Crystal record: PdInSn (R3m)

PdInSn was modelled from AgInSb (R3m; itself made from In by substitution) by replacing Sb by Sn, then replacing Ag by Pd.

r2SCAN: meta-GGA DFT (VASP), gave the structure
PBEsol: plane-wave DFT (VASP), relaxed for itself
SevenNet-0: machine-learned potential, relaxed for itself

Computing times, on virtual CPUs of a shared Intel Xeon server
Method | k-points | One run
r2SCAN (VASP) | 14×14×14 | 3.4 min on 4 CPUs
PBEsol (VASP) | 14×14×14 | 1.8 min on 1 CPU
SevenNet-0 | n/a | under 1 s on 1 CPU
One run is the wall time to compute the 3-atom cell from scratch, at fixed geometry with those k-points, plus any analysis of its bands, orbitals and charges, which differs between methods.

A machine-learned potential finds that this structure, once disturbed, distorts and gains at least 48 meV per atom. The Fermi velocity is from interpolated bands, which at times puts it 10 to 20% too low. The density of states is a broadened average over interpolated bands, and can be 20% or more from the value at the Fermi level itself.

data_PdInSn
_symmetry_space_group_name_H-M 'R3m'
_symmetry_Int_Tables_number 160
_cell_length_a 3.396
_cell_length_b 3.396
_cell_length_c 19.558
_cell_angle_alpha 90
_cell_angle_beta 90
_cell_angle_gamma 120
loop_
_atom_site_label
_atom_site_fract_x
_atom_site_fract_y
_atom_site_fract_z
Pd1 0 0 0.7789
In1 0 0 0.0104
Sn1 0 0 0.2107

At 0 K, SevenNet-0 finds almost no stiffness against one strain.

Property | r2SCAN | PBEsol | SevenNet-0
Formation energy (eV/atom) | −0.191 | −0.238 | −0.278
Volume per atom (Å³) | 21.71 | 20.99 | 22.30
Density of states at E_F (states/eV per atom) | 0.41 | 0.42 | n/a
Mean Fermi velocity (10⁵ m/s) | 8.0 | 7.6 | n/a

It has no band gap in r2SCAN.